Relaxed structures: LiF

The crystal structure of LiF at 6 GPa was changed from rocksalt to Pm-3m, wurtzite or zinc blende. The composition was held, and the atoms and the lattice relaxed at 6 GPa within each structure's symmetry.

LiF (Fm-3m), at 6 GPa, relaxed in LAK (VASP):
{"group": "Fm-3m", "cell": {"a": 3.907}, "sites": [["F", "4b", 0, 0, 0.5], ["Li", "4a", 0, 0, 0]]}

LiF (Fm-3m), at 6 GPa, relaxed in PBE+D4 (CP2K):
{"group": "Fm-3m", "cell": {"a": 3.96}, "sites": [["F", "4b", 0, 0, 0.5], ["Li", "4a", 0, 0, 0]]}

LiF (Pm-3m), at 6 GPa, relaxed in PBEsol (Quantum ESPRESSO):
{"group": "Pm-3m", "cell": {"a": 2.464}, "sites": [["F", "1b", 0.5, 0.5, 0.5], ["Li", "1a", 0, 0, 0]]}

LiF (Pm-3m), at 6 GPa, relaxed in LAK (VASP):
{"group": "Pm-3m", "cell": {"a": 2.465}, "sites": [["F", "1b", 0.5, 0.5, 0.5], ["Li", "1a", 0, 0, 0]]}

LiF (Pm-3m), at 6 GPa, relaxed in PBE+D4 (CP2K):
{"group": "Pm-3m", "cell": {"a": 2.495}, "sites": [["F", "1b", 0.5, 0.5, 0.5], ["Li", "1a", 0, 0, 0]]}

LiF (P63mc), at 6 GPa, relaxed in PBEsol (Quantum ESPRESSO):
{"group": "P6_3mc", "cell": {"a": 3.202, "c": 3.909}, "sites": [["F", "2b", "1/3", "2/3", 0.9374], ["Li", "2b", "1/3", "2/3", 0.4376]]}

LiF (started in P63mc), at 6 GPa, relaxed in LAK (VASP):
{"group": "P6_3/mmc", "cell": {"a": 3.201, "c": 3.891}, "sites": [["F", "2d", "1/3", "2/3", 0.75], ["Li", "2c", "1/3", "2/3", 0.25]]}

LiF (started in P63mc), at 6 GPa, relaxed in PBE+D4 (CP2K):
{"group": "P6_3/mmc", "cell": {"a": 3.234, "c": 3.984}, "sites": [["F", "2d", "1/3", "2/3", 0.75], ["Li", "2c", "1/3", "2/3", 0.25]]}

LiF (F-43m), at 6 GPa, relaxed in PBEsol (Quantum ESPRESSO):
{"group": "F-43m", "cell": {"a": 4.183}, "sites": [["F", "4d", 0.25, 0.25, 0.75], ["Li", "4a", 0, 0, 0]]}

LiF (F-43m), at 6 GPa, relaxed in LAK (VASP):
{"group": "F-43m", "cell": {"a": 4.172}, "sites": [["F", "4d", 0.25, 0.25, 0.75], ["Li", "4a", 0, 0, 0]]}

LiF (F-43m), at 6 GPa, relaxed in PBE+D4 (CP2K):
{"group": "F-43m", "cell": {"a": 4.229}, "sites": [["F", "4d", 0.25, 0.25, 0.75], ["Li", "4a", 0, 0, 0]]}
